Relaxed structures: Fe3Si

The amount of In in Fe3Si was varied, by putting it in place of one Si atom in cells of 32 and 16 atoms. In each cell the atoms and the lattice relaxed.

Fe3Si (Fm-3m), spin-polarized, relaxed in HISS (doubtful):
{"group": "Fm-3m", "cell": {"a": 5.752}, "sites": [["Fe", "4a", 0, 0, 0], ["Fe", "8c", 0.25, 0.25, 0.25], ["Si", "4b", 0, 0, 0.5]]}

In substituting for Si in Fe3Si (Fm-3m), 12.5% In, spin-polarized, relaxed in PBEsol:
{"group": "Fm-3m", "cell": {"a": 11.163}, "sites": [["Fe", "8c", 0.25, 0.25, 0.25], ["Fe", "24e", 0, 0, 0.2495], ["Fe", "32f", 0.124, 0.124, 0.124], ["Fe", "32f", 0.1306, 0.1306, 0.3694], ["In", "4b", 0, 0, 0.5], ["Si", "4a", 0, 0, 0], ["Si", "24d", 0, 0.25, 0.25]]}

In substituting for Si in Fe3Si (Fm-3m), 12.5% In, spin-polarized, relaxed in r2SCAN (doubtful):
{"group": "Fm-3m", "cell": {"a": 11.36}, "sites": [["Fe", "8c", 0.25, 0.25, 0.25], ["Fe", "24e", 0, 0, 0.2492], ["Fe", "32f", 0.1248, 0.1248, 0.1248], ["Fe", "32f", 0.13, 0.13, 0.37], ["In", "4b", 0, 0, 0.5], ["Si", "4a", 0, 0, 0], ["Si", "24d", 0, 0.25, 0.25]]}

In substituting for Si in Fe3Si (Fm-3m), 25% In, spin-polarized, relaxed in PBEsol:
{"group": "Pm-3m", "cell": {"a": 5.633}, "sites": [["Fe", "1a", 0, 0, 0], ["Fe", "3c", 0, 0.5, 0.5], ["Fe", "8g", 0.2401, 0.2401, 0.2401], ["In", "1b", 0.5, 0.5, 0.5], ["Si", "3d", 0, 0, 0.5]]}

In substituting for Si in Fe3Si (Fm-3m), 25% In, spin-polarized, relaxed in r2SCAN (doubtful):
{"group": "Pm-3m", "cell": {"a": 5.741}, "sites": [["Fe", "1a", 0, 0, 0], ["Fe", "3c", 0, 0.5, 0.5], ["Fe", "8g", 0.2403, 0.2403, 0.2403], ["In", "1b", 0.5, 0.5, 0.5], ["Si", "3d", 0, 0, 0.5]]}

In substituting for Si in Fe3Si (Fm-3m), 25% In, spin-polarized, relaxed in HSE06 (doubtful):
{"group": "Pm-3m", "cell": {"a": 5.878}, "sites": [["Fe", "1a", 0, 0, 0], ["Fe", "3c", 0, 0.5, 0.5], ["Fe", "8g", 0.2413, 0.2413, 0.2413], ["In", "1b", 0.5, 0.5, 0.5], ["Si", "3d", 0, 0, 0.5]]}

In substituting for Si in Fe3Si (Fm-3m), 25% In, spin-polarized, relaxed in HISS (doubtful):
{"group": "Pm-3m", "cell": {"a": 5.883}, "sites": [["Fe", "1a", 0, 0, 0], ["Fe", "3c", 0, 0.5, 0.5], ["Fe", "8g", 0.2415, 0.2415, 0.2415], ["In", "1b", 0.5, 0.5, 0.5], ["Si", "3d", 0, 0, 0.5]]}
